Relaxed structures: BaSi2

In BaSi2, one Ba atom in 9 was replaced by Ta or W. All runs used one cell of 27 atoms, in which the atoms and the lattice relaxed.

BaSi2 (P-3m1), relaxed in vdW-DF2 (VASP):
{"group": "P-3m1", "cell": {"a": 4.163, "c": 5.608}, "sites": [["Ba", "1a", 0, 0, 0], ["Si", "2d", "1/3", "2/3", 0.5761]]}

Ta substituting for Ba in BaSi2 (P-3m1), 1 in 9, relaxed in r2SCAN (our DFT code):
{"group": "R3m", "cell": {"a": 12.427, "c": 15.157}, "sites": [["Ba", "3a", 0, 0, 0.338], ["Ba", "3a", 0, 0, 0.6725], ["Ba", "18c", 0.0054, 0.3366, 0.6777], ["Si", "9b", 0.1072, 0.2144, 0.8565], ["Si", "9b", 0.1086, 0.5543, 0.1884], ["Si", "9b", 0.1098, 0.5549, 0.8584], ["Si", "9b", 0.1347, 0.0674, 0.1084], ["Si", "9b", 0.2121, 0.106, 0.8264], ["Si", "9b", 0.2198, 0.1099, 0.4915], ["Ta", "3a", 0, 0, 0.9448]]}

Ta substituting for Ba in BaSi2 (P-3m1), 1 in 9, relaxed in PBEsol (our DFT code):
{"group": "R3m", "cell": {"a": 12.296, "c": 14.765}, "sites": [["Ba", "3a", 0, 0, 0.3386], ["Ba", "3a", 0, 0, 0.6729], ["Ba", "18c", 0.0053, 0.3373, 0.6778], ["Si", "9b", 0.1072, 0.5536, 0.1855], ["Si", "9b", 0.1091, 0.5546, 0.8599], ["Si", "9b", 0.1107, 0.5554, 0.5163], ["Si", "9b", 0.1369, 0.0684, 0.1076], ["Si", "9b", 0.2115, 0.1057, 0.8312], ["Si", "9b", 0.2192, 0.1096, 0.4953], ["Ta", "3a", 0, 0, 0.9444]]}

Ta substituting for Ba in BaSi2 (P-3m1), 1 in 9, relaxed in vdW-DF2 (VASP):
{"group": "R3m", "cell": {"a": 12.827, "c": 15.811}, "sites": [["Ba", "3a", 0, 0, 0.3302], ["Ba", "3a", 0, 0, 0.6643], ["Ba", "18c", 0.0023, 0.3298, 0.9901], ["Si", "9b", 0.0685, 0.137, 0.8894], ["Si", "9b", 0.1057, 0.2114, 0.1824], ["Si", "9b", 0.11, 0.2199, 0.5205], ["Si", "9b", 0.2057, 0.1028, 0.1316], ["Si", "9b", 0.2212, 0.1106, 0.8069], ["Si", "9b", 0.2219, 0.4438, 0.137], ["Ta", "3a", 0, 0, 0.0516]]}

Ta substituting for Ba in BaSi2 (P-3m1), 1 in 9, relaxed in r2SCAN+SOC (our DFT code):
{"group": "R3m", "cell": {"a": 12.425, "c": 15.161}, "sites": [["Ba", "3a", 0, 0, 0.338], ["Ba", "3a", 0, 0, 0.6726], ["Ba", "18c", 0.0055, 0.3366, 0.6776], ["Si", "9b", 0.1071, 0.2143, 0.8566], ["Si", "9b", 0.1086, 0.5543, 0.1886], ["Si", "9b", 0.1097, 0.5548, 0.8585], ["Si", "9b", 0.1346, 0.0673, 0.1085], ["Si", "9b", 0.2122, 0.1061, 0.8261], ["Si", "9b", 0.2198, 0.1099, 0.4912], ["Ta", "3a", 0, 0, 0.9448]]}

Ta substituting for Ba in BaSi2 (P-3m1), 1 in 9, relaxed in HSE06 (our DFT code):
{"group": "R3m", "cell": {"a": 12.329, "c": 15.247}, "sites": [["Ba", "3a", 0, 0, 0.3267], ["Ba", "3a", 0, 0, 0.6636], ["Ba", "18c", 0.0022, 0.3307, 0.9897], ["Si", "9b", 0.0684, 0.1368, 0.8907], ["Si", "9b", 0.1065, 0.2129, 0.1774], ["Si", "9b", 0.1096, 0.2193, 0.5156], ["Si", "9b", 0.2152, 0.1076, 0.1408], ["Si", "9b", 0.2213, 0.4426, 0.1403], ["Si", "9b", 0.2215, 0.4429, 0.4746], ["Ta", "3a", 0, 0, 0.0547]]}

W substituting for Ba in BaSi2 (P-3m1), 1 in 9, relaxed in r2SCAN (our DFT code):
{"group": "R3m", "cell": {"a": 12.475, "c": 14.975}, "sites": [["Ba", "3a", 0, 0, 0.3382], ["Ba", "3a", 0, 0, 0.6714], ["Ba", "18c", 0.0045, 0.3364, 0.6766], ["Si", "9b", 0.1057, 0.2113, 0.8561], ["Si", "9b", 0.1077, 0.5539, 0.1825], ["Si", "9b", 0.1106, 0.2213, 0.1876], ["Si", "9b", 0.1325, 0.0662, 0.0994], ["Si", "9b", 0.2123, 0.1061, 0.8278], ["Si", "9b", 0.2217, 0.1109, 0.4972], ["W", "3a", 0, 0, 0.9408]]}

W substituting for Ba in BaSi2 (P-3m1), 1 in 9, relaxed in PBEsol (our DFT code):
{"group": "R3m", "cell": {"a": 12.314, "c": 14.624}, "sites": [["Ba", "3a", 0, 0, 0.3401], ["Ba", "3a", 0, 0, 0.6723], ["Ba", "18c", 0.0004, 0.3295, 0.0102], ["Si", "9b", 0.1061, 0.553, 0.1792], ["Si", "9b", 0.1102, 0.5551, 0.5132], ["Si", "9b", 0.1104, 0.2208, 0.1886], ["Si", "9b", 0.135, 0.0675, 0.0979], ["Si", "9b", 0.2099, 0.105, 0.8347], ["Si", "9b", 0.2213, 0.1106, 0.5027], ["W", "3a", 0, 0, 0.9394]]}

W substituting for Ba in BaSi2 (P-3m1), 1 in 9, relaxed in vdW-DF2 (VASP):
{"group": "R3m", "cell": {"a": 12.867, "c": 15.7}, "sites": [["Ba", "3a", 0, 0, 0.3352], ["Ba", "3a", 0, 0, 0.6683], ["Ba", "18c", 0.0051, 0.3364, 0.6748], ["Si", "9b", 0.1004, 0.2008, 0.8704], ["Si", "9b", 0.1093, 0.5546, 0.1931], ["Si", "9b", 0.1104, 0.2207, 0.19], ["Si", "9b", 0.135, 0.0675, 0.1034], ["Si", "9b", 0.2131, 0.1065, 0.818], ["Si", "9b", 0.222, 0.444, 0.1459], ["W", "3a", 0, 0, 0.947]]}

W substituting for Ba in BaSi2 (P-3m1), 1 in 9, relaxed in r2SCAN+SOC (our DFT code):
{"group": "R3m", "cell": {"a": 12.474, "c": 14.972}, "sites": [["Ba", "3a", 0, 0, 0.3383], ["Ba", "3a", 0, 0, 0.6713], ["Ba", "18c", 0.0045, 0.3364, 0.6766], ["Si", "9b", 0.1058, 0.2117, 0.8559], ["Si", "9b", 0.1076, 0.5538, 0.1821], ["Si", "9b", 0.1106, 0.2212, 0.1876], ["Si", "9b", 0.1325, 0.0663, 0.0993], ["Si", "9b", 0.2122, 0.1061, 0.8281], ["Si", "9b", 0.2217, 0.1109, 0.4976], ["W", "3a", 0, 0, 0.9408]]}

W substituting for Ba in BaSi2 (P-3m1), 1 in 9, relaxed in HSE06 (our DFT code):
{"group": "R3m", "cell": {"a": 12.34, "c": 15.138}, "sites": [["Ba", "3a", 0, 0, 0.3274], ["Ba", "3a", 0, 0, 0.6629], ["Ba", "18c", 0.0015, 0.3315, 0.991], ["Si", "9b", 0.0673, 0.1347, 0.9013], ["Si", "9b", 0.1065, 0.213, 0.1768], ["Si", "9b", 0.1109, 0.2218, 0.5136], ["Si", "9b", 0.2123, 0.1062, 0.1394], ["Si", "9b", 0.2209, 0.4419, 0.1429], ["Si", "9b", 0.2215, 0.1108, 0.8125], ["W", "3a", 0, 0, 0.0585]]}
